Relaxed structures: KScSTe

One point defect at a time was put into KScSTe: K vacancy; Sc interstitial. The perfect cell has 28 atoms. Its lattice was held, and the atoms relaxed.

A neutral K vacancy in KScSTe (R3m), 28-atom cell, spin-polarized, relaxed in PBE (VASP):
{"group": "R3", "cell": {"a": 10.727, "c": 23.44}, "sites": [["K", "9b", 0.0562, 0.2503, 0.3367], ["K", "9b", 0.1402, 0.7235, 0.67], ["S", "3a", 0, 0, 0.9108], ["S", "9b", 0.0465, 0.2383, 0.5738], ["S", "9b", 0.1435, 0.7148, 0.9097], ["Sc", "3a", 0, 0, 0.1899], ["Sc", "9b", 0.0463, 0.2376, 0.8562], ["Sc", "9b", 0.1417, 0.7111, 0.1894], ["Te", "3a", 0, 0, 0.4447], ["Te", "9b", 0.0499, 0.2378, 0.1126], ["Te", "9b", 0.1461, 0.7125, 0.4463]]}

A neutral Sc interstitial in KScSTe (R3m), 28-atom cell, spin-polarized, relaxed in PBE (VASP):
{"group": "R3", "cell": {"a": 10.727, "c": 23.44}, "sites": [["K", "3a", 0, 0, 0.2408], ["K", "9b", 0.0404, 0.2326, 0.916], ["K", "9b", 0.1467, 0.7148, 0.2453], ["S", "3a", 0, 0, 0.4853], ["S", "9b", 0.0499, 0.2375, 0.1576], ["S", "9b", 0.141, 0.7062, 0.4915], ["Sc", "3a", 0, 0, 0.3816], ["Sc", "3a", 0, 0, 0.7682], ["Sc", "9b", 0.059, 0.2725, 0.437], ["Sc", "9b", 0.153, 0.7267, 0.7694], ["Te", "3a", 0, 0, 0.027], ["Te", "9b", 0.0507, 0.2344, 0.6893], ["Te", "9b", 0.1224, 0.7189, 0.0225]]}
